Computed properties of Pt2Sn2MoWS12 (C2)

Pt2Sn2MoWS12 was modelled from PtSnMoS6 (P312; itself made from SnS2 by substitution) by replacing 50% of the Mo by W in an ordered pattern.

Method
VASP relaxed the cell in r2SCAN+rVV10, with PBE PAW potentials (S, Mo_sv, Sn_d, W_sv, Pt), a 450 eV cutoff, Gaussian smearing of 0.02 eV. That geometry also served for G0W0@PBEsol (VASP).

Computing times, on virtual CPUs of a shared Intel Xeon server
Method | k-points | One run
r2SCAN+rVV10 (VASP) | 4×4×4 | not given
MVS (VASP) | 4×4×4 | not given
PBE0 (VASP) | 2×2×2 | not given
HSE06 (VASP) | 2×2×2 | not given
G0W0@PBEsol (VASP) | 2×2×2 | not given
evGW0@r2SCAN (VASP) | 2×2×2 | not given
PBEsol+DMFT (w2dynamics) | 6×4×4 | 23 min on 8 CPUs
One run is the wall time to compute the 18-atom cell from scratch, at fixed geometry with those k-points, plus any analysis of its bands, orbitals and charges, which differs between methods. DMFT's k-points and times are for primitive cells, which can have fewer atoms, and one run covers its bands and all the iterations of its loop.

The G0W0@PBEsol k-mesh misses a band edge, which was reached by a step of 0.23 eV along the r2SCAN+rVV10 bands. Spin-orbit coupling is left out of the properties listed below, though the crystal holds Pt and W. The formation energy's elemental references include the S8 molecule.

Properties
Property | r2SCAN+rVV10 | G0W0@PBEsol
Band gap (eV) | 0.32 | 0.53
Formation energy (eV/atom) | −0.508 | n/a
Volume per atom (Å³) | 21.11 | n/a
Harmonic-mean hole mass (m_e) | 0.68 | n/a

In r2SCAN+rVV10 the gap is indirect; the conduction edge is mainly Mo d and W d. The self-consistent evGW0@r2SCAN in the program VASP gives a band gap of 0.58 eV. PBE0 typically makes a semiconductor's gap 0.5 eV too wide. The hybrid PBE0 in the program VASP disagrees on the band gap, giving 1.13 eV. GLLB-SC in the program GPAW has no result, as it didn't converge within the allowed steps. Dynamical mean-field theory (PBEsol+DMFT in w2dynamics; U = 3.2 eV and J = 0.53 eV on Mo d; a static U of 3 eV on S p) describes the paramagnet at 600 K. Such results depend on U and J, and some true Mott insulators stay metals. The paramagnet is a semimetal, or has a gap too narrow to survive at this temperature. It has no large unscreened d moment.

Structure
The crystal is monoclinic (C2). Its primitive cell in POSCAR format:
Pt2Sn2MoWS12
1.0
6.2615 0 0.0004
-3.1305 5.4225 5.5963
-3.1305 -5.4225 5.5963
S W Mo Sn Pt
12 1 1 2 2
Direct
0.9377 0.2998 0.9381
0.4404 0.8009 0.437
0.5596 0.563 0.1991
0.0623 0.0619 0.7002
0.4369 0.4379 0.7999
0.9364 0.9386 0.2991
0.0636 0.7009 0.0614
0.5631 0.2001 0.5621
0.4829 0.1201 0.1193
0.9786 0.616 0.6201
0.0214 0.3799 0.384
0.5171 0.8807 0.8799
0.5 0.1667 0.8333
0 0.6667 0.3333
0 0.9982 0.0018
0.5 0.5019 0.4981
0 0.3328 0.6672
0.5 0.8339 0.1661